Relaxed structures: ZrSe2

Films of ZrSe2 with (100) faces were cut to different thicknesses. Each has the bulk's composition, and bare surfaces. The in-plane lattice was held at the bulk's, and all atoms relaxed.

ZrSe2 (Pca21), relaxed in r2SCAN (VASP):
{"group": "Pca2_1", "cell": {"a": 6.732, "b": 6.424, "c": 6.483}, "sites": [["Se", "4a", 0.1166, 0.915, 0.1268], ["Se", "4a", 0.2472, 0.4328, 0.9898], ["Zr", "4a", 0.0617, 0.7202, 0.7394]]}

The (100) surface of ZrSe2 (Pca21), 6.7 Å film, relaxed in r2SCAN (VASP):
12
Lattice="6.4235 0 0 0 6.4833 0 0 0 18.8179" pbc="T T F"
Se 0.729 5.737 6.617
Zr 1.855 1.516 6.967
Se 3.68 3.288 7.595
Se 3.798 0.076 7.86
Se 0.373 2.506 8.661
Zr 1.973 4.953 8.906
Zr 4.45 1.711 9.912
Se 6.051 5.747 10.157
Se 2.625 3.318 10.958
Se 2.744 0.046 11.223
Zr 4.568 4.757 11.851
Se 5.694 2.495 12.201

The (100) surface of ZrSe2 (Pca21), 10.0 Å film, relaxed in r2SCAN (VASP):
18
Lattice="6.4235 0 0 0 6.4833 0 0 0 22.1549" pbc="T T F"
Se 0.703 5.743 6.585
Zr 1.918 1.495 6.923
Se 3.663 3.302 7.633
Se 3.747 0.016 7.918
Se 0.397 2.491 8.583
Zr 1.776 4.939 8.906
Zr 4.505 1.743 9.848
Se 5.91 5.651 10.173
Se 2.706 0.114 11.094
Se 2.706 3.356 11.061
Se 5.91 2.409 11.981
Zr 4.505 4.984 12.307
Zr 1.776 1.697 13.249
Se 0.397 5.733 13.572
Se 3.747 3.257 14.237
Se 3.663 0.06 14.522
Zr 1.918 4.736 15.232
Se 0.703 2.501 15.57

The (100) surface of ZrSe2 (Pca21), 13.3 Å film, relaxed in r2SCAN (VASP):
24
Lattice="6.4235 0 0 0 6.4833 0 0 0 25.492" pbc="T T F"
Se 0.706 5.736 6.586
Zr 1.902 1.491 6.909
Se 3.667 3.296 7.612
Se 3.755 0.015 7.873
Se 0.411 2.491 8.592
Zr 1.818 4.935 8.908
Zr 4.471 1.741 9.81
Se 5.935 5.666 10.14
Se 2.776 0.059 11.093
Se 2.73 3.367 11.092
Se 5.867 2.414 11.94
Zr 4.685 4.941 12.307
Zr 1.739 1.699 13.185
Se 0.556 5.655 13.552
Se 3.694 0.126 14.4
Se 3.648 3.301 14.399
Se 0.489 2.424 15.352
Zr 1.953 4.983 15.682
Zr 4.605 1.693 16.584
Se 6.012 5.732 16.9
Se 2.668 3.256 17.619
Se 2.756 0.054 17.88
Zr 4.522 4.733 18.583
Se 5.717 2.495 18.906
